Relaxed structures: MgZn5O6

One point defect at a time was put into MgZn5O6: O vacancy (site 4 of 6); Zn interstitial. The perfect cell has 36 atoms. Its lattice was held, and the atoms relaxed.

MgZn5O6 (P3m1), relaxed in PBE (VASP):
{"group": "P3m1", "cell": {"a": 3.272, "c": 15.994}, "sites": [["Mg", "1a", 0, 0, 0.9985], ["O", "1a", 0, 0, 0.123], ["O", "1a", 0, 0, 0.6254], ["O", "1b", "1/3", "2/3", 0.2912], ["O", "1b", "1/3", "2/3", 0.7925], ["O", "1c", "2/3", "1/3", 0.4583], ["O", "1c", "2/3", "1/3", 0.96], ["Zn", "1a", 0, 0, 0.5001], ["Zn", "1b", "1/3", "2/3", 0.166], ["Zn", "1b", "1/3", "2/3", 0.6672], ["Zn", "1c", "2/3", "1/3", 0.3329], ["Zn", "1c", "2/3", "1/3", 0.8348]]}

A neutral O vacancy (site 4 of 6) in MgZn5O6 (P3m1), 36-atom cell, relaxed in PBE (VASP):
{"group": "P31m", "cell": {"a": 5.667, "c": 15.994}, "sites": [["Mg", "3c", 0, 0.3336, 0.9993], ["O", "1a", 0, 0, 0.9596], ["O", "2b", "1/3", "2/3", 0.4599], ["O", "2b", "1/3", "2/3", 0.9596], ["O", "3c", 0, 0.3297, 0.621], ["O", "3c", 0, 0.3353, 0.1247], ["O", "3c", 0, 0.6662, 0.7899], ["O", "3c", 0, 0.6744, 0.2951], ["Zn", "1a", 0, 0, 0.3493], ["Zn", "1a", 0, 0, 0.8334], ["Zn", "2b", "1/3", "2/3", 0.334], ["Zn", "2b", "1/3", "2/3", 0.8338], ["Zn", "3c", 0, 0.308, 0.4952], ["Zn", "3c", 0, 0.6638, 0.6639], ["Zn", "3c", 0, 0.6699, 0.1691]]}

A neutral Zn interstitial in MgZn5O6 (P3m1), 36-atom cell, relaxed in PBE (VASP):
37
Lattice="4.9079 2.8336 0 0 -5.6671 0 0 0 -15.9941" pbc="T T T"
Mg 1.66 -2.823 -15.841
Mg 3.336 0.011 -15.841
O 0.044 -3.803 -15.313
O 1.666 -0.916 -15.344
O 3.33 1.917 -15.344
Zn 0.044 -3.755 -13.329
Zn 3.325 -3.736 -13.345
Zn 1.672 -0.902 -13.345
O 1.685 -4.685 -12.709
O 0.044 -1.853 -12.709
O 3.311 -1.852 -12.709
Zn 1.647 -4.663 -10.722
Zn 0.044 -1.811 -10.717
Zn 3.35 -1.83 -10.722
O 1.696 -2.761 -10.129
O 3.3 0.073 -10.129
O 0.044 -5.616 -10.007
Zn 1.72 -2.723 -8.17
Zn 3.276 0.11 -8.17
Zn 0.044 -5.575 -7.988
O 0.044 -3.616 -7.598
O 3.288 -3.705 -7.393
O 1.709 -0.872 -7.393
Zn 0.044 -3.328 -5.646
Zn 1.949 -1.185 -5.471
Zn 3.047 1.649 -5.471
O 0.044 -1.579 -4.676
O 2.934 -2.401 -4.359
O 2.062 0.433 -4.359
Zn 0.044 -5.231 -4.326
Zn 0.044 -1.991 -2.688
Zn 3.166 -1.84 -2.46
Zn 1.831 0.994 -2.46
O 0.044 -0.005 -2.042
O 1.604 -2.849 -1.805
O 3.392 -0.016 -1.805
Mg 0.044 0.008 -0.008
